Relaxed structures: SnGe

In SnGe, one Ge atom in 12 (next to 4 Ge) was replaced by Si, Sb or Bi. All runs used one cell of 24 atoms, in which the atoms and the lattice relaxed.

SnGe (P3m1), relaxed in PBE (GPAW):
{"group": "P3m1", "cell": {"a": 4.384, "c": 10.852}, "sites": [["Ge", "1a", 0, 0, 0.4179], ["Ge", "1a", 0, 0, 0.6489], ["Ge", "1b", "1/3", "2/3", 0.3513], ["Sn", "1b", "1/3", "2/3", 0.104], ["Sn", "1c", "2/3", "1/3", 0.7321], ["Sn", "1c", "2/3", "1/3", 0.9958]]}

Si substituting for Ge (next to 4 Ge) in SnGe (P3m1), 1 in 12, relaxed in PBE (GPAW):
{"group": "P3m1", "cell": {"a": 8.747, "c": 10.83}, "sites": [["Ge", "1a", 0, 0, 0.3559], ["Ge", "1c", "2/3", "1/3", 0.6486], ["Ge", "3d", 0.0003, 0.5002, 0.3511], ["Ge", "3d", 0.1636, 0.3272, 0.6471], ["Ge", "3d", 0.5002, 0.0004, 0.5821], ["Si", "1a", 0, 0, 0.5815], ["Sn", "1b", "1/3", "2/3", 0.0013], ["Sn", "1b", "1/3", "2/3", 0.2661], ["Sn", "1c", "2/3", "1/3", 0.8968], ["Sn", "3d", 0.1657, 0.3315, 0.8948], ["Sn", "3d", 0.3325, 0.1662, 0.2693], ["Sn", "3d", 0.3327, 0.1664, 0.0054]]}

Sb substituting for Ge (next to 4 Ge) in SnGe (P3m1), 1 in 12, relaxed in PBE (GPAW):
{"group": "P3m1", "cell": {"a": 8.893, "c": 10.807}, "sites": [["Ge", "1a", 0, 0, 0.3376], ["Ge", "1c", "2/3", "1/3", 0.649], ["Ge", "3d", 0.0009, 0.5005, 0.3499], ["Ge", "3d", 0.1764, 0.3528, 0.6524], ["Ge", "3d", 0.5012, 0.0024, 0.582], ["Sb", "1a", 0, 0, 0.5861], ["Sn", "1b", "1/3", "2/3", 0.0044], ["Sn", "1b", "1/3", "2/3", 0.2691], ["Sn", "1c", "2/3", "1/3", 0.8971], ["Sn", "3d", 0.1673, 0.3347, 0.9011], ["Sn", "3d", 0.3347, 0.1674, 0.0006], ["Sn", "3d", 0.3374, 0.1687, 0.2663]]}

Bi substituting for Ge (next to 4 Ge) in SnGe (P3m1), 1 in 12, relaxed in PBE (GPAW):
{"group": "P3m1", "cell": {"a": 8.917, "c": 10.825}, "sites": [["Bi", "1a", 0, 0, 0.5888], ["Ge", "1a", 0, 0, 0.3332], ["Ge", "1c", "2/3", "1/3", 0.6485], ["Ge", "3d", 0.0006, 0.5003, 0.3497], ["Ge", "3d", 0.1806, 0.3611, 0.6539], ["Ge", "3d", 0.5006, 0.0012, 0.5819], ["Sn", "1b", "1/3", "2/3", 0.0085], ["Sn", "1b", "1/3", "2/3", 0.2718], ["Sn", "1c", "2/3", "1/3", 0.8958], ["Sn", "3d", 0.1686, 0.3372, 0.902], ["Sn", "3d", 0.3352, 0.1676, 0.9989], ["Sn", "3d", 0.3375, 0.1687, 0.2648]]}
